Computed properties of La3Pd4Ga4 (Immm)

This crystal was modelled from La3Pd4Si4 (Immm) by replacing Si by Ga.

r2SCAN: meta-GGA DFT, gave the structure
HSE06: hybrid DFT, relaxed for itself
PBEsol: plane-wave DFT, relaxed for itself
PET-OMAD-S: machine-learned potential, relaxed for itself

Computing times, on virtual CPUs of a shared AMD EPYC server
Method | k-points | One run
r2SCAN | 8×8×8 | 2.1 min on 2 CPUs
PBEsol | 8×8×8 | 2.2 min on 1 CPU
HSE06 | 8×8×8 | 1.8 min on 16 CPUs
PET-OMAD-S | n/a | under 1 s on 1 CPU
One run is the wall time to compute the 11-atom cell from scratch, at fixed geometry with those k-points, plus any analysis of its bands, orbitals and charges, which differs between methods.

HSE06 tends to make a metal's bands too wide and its moments too large, so a GGA is often nearer to measurement. The density of states is a broadened average over interpolated bands, and can be 20% or more from the value at the Fermi level itself.

The crystal is orthorhombic, Immm (No. 71), with a = 4.160 Å, b = 4.426 Å, c = 25.767 Å. Its sites are Ga 4i (0, 0, 0.4509), 4j (1/2, 0, 0.1982); Pd 4i (0, 0, 0.2518), 4j (1/2, 0, 0.0992); La 2a (0, 0, 0), 4j (0, 1/2, 0.1468).

Property | Method and value
Formation energy (eV/atom) | r2SCAN gives −0.870, HSE06 gives −0.948, PBEsol gives −0.807, PET-OMAD-S gives −0.821
Volume per atom (Å³) | r2SCAN gives 21.57, HSE06 gives 21.58, PBEsol gives 20.75, PET-OMAD-S gives 20.56
Bulk modulus (GPa) | PET-OMAD-S gives 86
Density of states within 0.4 eV of E_F (states/eV per atom) | r2SCAN gives 0.72, HSE06 gives 0.59, PBEsol gives 0.75
Highest phonon at Γ (cm⁻¹) | PBEsol gives 215, PET-OMAD-S gives 208

It has no band gap in r2SCAN, and the states at the Fermi level are mainly Ga p and La d. It has none in HSE06 either.

At 0 K, PBEsol finds no imaginary vibration at the zone centre, though PET-OMAD-S finds it unstable, with imaginary vibration in a supercell of 44 atoms (down to 54i cm⁻¹).